Relaxed structures: RuIr8

Films of RuIr8 with (110) faces were cut to different thicknesses. Each has the bulk's composition, and bare surfaces. Indices refer to the conventional cell of the ordered crystal (I4/mmm). On the cubic axes of the simpler crystal in which Ru and Ir aren't told apart, (110) is of the type {100}. The in-plane lattice was held at the bulk's, and all atoms relaxed.

The (110) surface of RuIr8 (I4/mmm), 5.7 Å film, relaxed in r2SCAN:
9
Lattice="6.0666 0 0 -1.2131 3.6397 0 0 0 16.8064" pbc="T T F"
Ir 0 0 6.578
Ir 3.634 1.211 6.587
Ir 1.22 2.429 6.587
Ir 1.787 0.596 8.403
Ru -0.607 1.82 8.403
Ir 3.066 3.044 8.403
Ir 0 0 10.228
Ir 3.634 1.211 10.22
Ir 1.22 2.429 10.22

The (110) surface of RuIr8 (I4/mmm), 5.7 Å film, relaxed in PBEsol:
9
Lattice="6.0439 0 0 -1.2086 3.6261 0 0 0 16.8064" pbc="T T F"
Ir 0 0 6.584
Ir 3.623 1.208 6.589
Ir 1.212 2.418 6.589
Ir 1.786 0.595 8.403
Ru -0.604 1.813 8.403
Ir 3.05 3.031 8.403
Ir 0 0 10.222
Ir 3.623 1.208 10.217
Ir 1.212 2.418 10.217

The (110) surface of RuIr8 (I4/mmm), 11.5 Å film, relaxed in r2SCAN:
18
Lattice="6.0666 0 0 -1.2131 3.6397 0 0 0 22.5401" pbc="T T F"
Ir 0 0 6.567
Ir 3.638 1.213 6.572
Ir 1.215 2.427 6.572
Ir 1.795 0.598 8.38
Ru -0.607 1.82 8.362
Ir 3.058 3.041 8.38
Ir 0 0 10.295
Ir 3.644 1.215 10.301
Ir 1.209 2.425 10.301
Ir 1.816 0.605 12.239
Ir -0.607 1.82 12.245
Ir 3.037 3.034 12.239
Ru 0 0 14.178
Ir 3.665 1.222 14.16
Ir 1.189 2.418 14.16
Ir 1.822 0.607 15.968
Ir -0.607 1.82 15.973
Ir 3.032 3.032 15.968

The (110) surface of RuIr8 (I4/mmm), 11.5 Å film, relaxed in PBEsol:
18
Lattice="6.0439 0 0 -1.2086 3.6261 0 0 0 22.5401" pbc="T T F"
Ir 0 0 6.583
Ir 3.626 1.209 6.586
Ir 1.209 2.418 6.586
Ir 1.791 0.597 8.391
Ru -0.604 1.813 8.375
Ir 3.044 3.029 8.391
Ir 0 0 10.298
Ir 3.631 1.21 10.304
Ir 1.204 2.416 10.304
Ir 1.809 0.603 12.236
Ir -0.604 1.813 12.242
Ir 3.027 3.023 12.236
Ir 3.649 1.216 14.149
Ir 1.187 2.41 14.149
Ru 0 0 14.165
Ir 1.814 0.604 15.954
Ir -0.604 1.813 15.957
Ir 3.022 3.022 15.954

The (110) surface of RuIr8 (I4/mmm), 17.2 Å film, relaxed in r2SCAN:
27
Lattice="6.0666 0 0 -1.2131 3.6397 0 0 0 28.2739" pbc="T T F"
Ir 0 0 6.558
Ir 3.638 1.213 6.563
Ir 1.215 2.427 6.563
Ru -0.607 1.82 8.346
Ir 1.796 0.598 8.368
Ir 3.058 3.041 8.368
Ir 0 0 10.285
Ir 3.644 1.214 10.293
Ir 1.21 2.425 10.293
Ir 1.814 0.605 12.232
Ir -0.607 1.82 12.239
Ir 3.039 3.035 12.232
Ru 0 0 14.137
Ir 3.661 1.22 14.137
Ir 1.192 2.419 14.137
Ir 1.814 0.605 16.042
Ir -0.607 1.82 16.035
Ir 3.039 3.035 16.042
Ir 0 0 17.989
Ir 3.644 1.214 17.981
Ir 1.21 2.425 17.981
Ir 1.796 0.598 19.906
Ru -0.607 1.82 19.928
Ir 3.058 3.041 19.906
Ir 0 0 21.716
Ir 3.638 1.213 21.711
Ir 1.215 2.427 21.711

The (110) surface of RuIr8 (I4/mmm), 17.2 Å film, relaxed in PBEsol:
27
Lattice="6.0439 0 0 -1.2086 3.6261 0 0 0 28.2739" pbc="T T F"
Ir 0 0 6.584
Ir 3.627 1.209 6.588
Ir 1.209 2.417 6.588
Ir 1.792 0.597 8.389
Ru -0.604 1.813 8.37
Ir 3.044 3.029 8.389
Ir 0 0 10.299
Ir 3.631 1.21 10.307
Ir 1.205 2.416 10.307
Ir 1.807 0.602 12.239
Ir -0.604 1.813 12.245
Ir 3.028 3.024 12.239
Ru 0 0 14.137
Ir 3.647 1.215 14.137
Ir 1.189 2.411 14.137
Ir 1.807 0.602 16.035
Ir -0.604 1.813 16.029
Ir 3.028 3.024 16.035
Ir 0 0 17.974
Ir 3.631 1.21 17.967
Ir 1.205 2.416 17.967
Ir 1.792 0.597 19.885
Ru -0.604 1.813 19.903
Ir 3.044 3.029 19.885
Ir 0 0 21.69
Ir 3.627 1.209 21.686
Ir 1.209 2.417 21.686

The (110) surface of RuIr8 (I4/mmm), 22.9 Å film, relaxed in r2SCAN:
36
Lattice="6.0666 0 0 -1.2131 3.6397 0 0 0 34.0077" pbc="T T F"
Ir 0 0 6.546
Ir 3.638 1.213 6.551
Ir 1.215 2.427 6.551
Ru -0.607 1.82 8.335
Ir 1.796 0.599 8.356
Ir 3.058 3.041 8.356
Ir 0 0 10.273
Ir 3.644 1.214 10.281
Ir 1.21 2.425 10.281
Ir 1.813 0.604 12.221
Ir -0.607 1.82 12.23
Ir 3.04 3.035 12.221
Ru 0 0 14.123
Ir 3.661 1.22 14.127
Ir 1.193 2.42 14.127
Ir 1.814 0.604 16.033
Ir -0.607 1.82 16.024
Ir 3.04 3.035 16.033
Ir 0 0 17.983
Ir 3.646 1.215 17.975
Ir 1.207 2.424 17.975
Ir 1.799 0.6 19.881
Ru -0.607 1.82 19.884
Ir 3.054 3.04 19.881
Ir 0 0 21.778
Ir 3.647 1.216 21.787
Ir 1.206 2.424 21.787
Ir 1.816 0.605 23.726
Ir -0.607 1.82 23.735
Ir 3.037 3.034 23.726
Ru 0 0 25.673
Ir 3.664 1.221 25.652
Ir 1.189 2.418 25.652
Ir 1.822 0.607 27.457
Ir -0.607 1.82 27.462
Ir 3.032 3.032 27.457

The (110) surface of RuIr8 (I4/mmm), 22.9 Å film, relaxed in PBEsol:
36
Lattice="6.0439 0 0 -1.2086 3.6261 0 0 0 34.0077" pbc="T T F"
Ir 0 0 6.583
Ir 3.627 1.209 6.586
Ir 1.209 2.417 6.586
Ir 1.792 0.597 8.388
Ru -0.604 1.813 8.37
Ir 3.043 3.029 8.388
Ir 0 0 10.298
Ir 3.631 1.21 10.306
Ir 1.205 2.416 10.306
Ir 1.806 0.602 12.239
Ir -0.604 1.813 12.247
Ir 3.029 3.024 12.239
Ru 0 0 14.135
Ir 3.645 1.215 14.137
Ir 1.19 2.411 14.137
Ir 1.807 0.602 16.037
Ir -0.604 1.813 16.029
Ir 3.029 3.024 16.037
Ir 0 0 17.979
Ir 3.633 1.211 17.97
Ir 1.202 2.415 17.97
Ir 1.794 0.598 19.87
Ru -0.604 1.813 19.873
Ir 3.041 3.028 19.87
Ir 0 0 21.76
Ir 3.633 1.211 21.769
Ir 1.202 2.415 21.769
Ir 1.809 0.603 23.701
Ir -0.604 1.813 23.71
Ir 3.026 3.023 23.701
Ru 0 0 25.638
Ir 3.648 1.216 25.62
Ir 1.188 2.41 25.62
Ir 1.813 0.604 27.422
Ir -0.604 1.813 27.425
Ir 3.022 3.022 27.422
